MgRh6Cu (C2/m)

This crystal was built from MgRh6Ni (C2/m) by replacing Ni by Cu.

We optimised the atoms and lattice with plane-wave PBEsol in GPAW, keeping the symmetry. We then ran r2SCAN (VASP) on the result. For comparison we relaxed it with the machine-learned potential PET-OMat-S.

Computing times, on virtual CPUs of a shared Intel Xeon server
Method | k-points | One run
PBEsol (GPAW) | 11×11×6 | 4.7 min on 8 CPUs
r2SCAN (VASP) | 11×11×6 | not given
PET-OMat-S | n/a | under 1 s on 1 CPU
One run is the wall time to compute the 8-atom cell from scratch, at fixed geometry with those k-points, plus any analysis of its bands, orbitals and charges, which differs between methods.

The density of states is a broadened average over interpolated bands, and can be 20% or more from the value at the Fermi level itself.

{"space_group": "C2/m (No. 12)", "abc_angstrom": [8.497, 3.78, 7.572], "angles": [90, 116.48, 90], "sites": [["Mg", "2a", 0, 0, 0], ["Cu", "2c", 0, 0, 0.5], ["Rh", "4i", 0.7514, 0, 0.1285], ["Rh", "4i", 0.2509, 0, 0.3773], ["Rh", "4i", 0.499, 0, 0.2558]]}

At 0 K, PET-OMat-S finds no imaginary vibration in a supercell of 64 atoms.

Property | PBEsol | PET-OMat-S | r2SCAN
Formation energy (eV/atom) | −0.073 | −0.091 | n/a
Volume per atom (Å³) | 13.61 | 14.03 | n/a
Bulk modulus (GPa) | n/a | 195 | n/a
Density of states at E_F (states/eV per atom) | 0.99 | n/a | 0.91

It has no band gap in PBEsol, and the states at the Fermi level are mainly Rh d.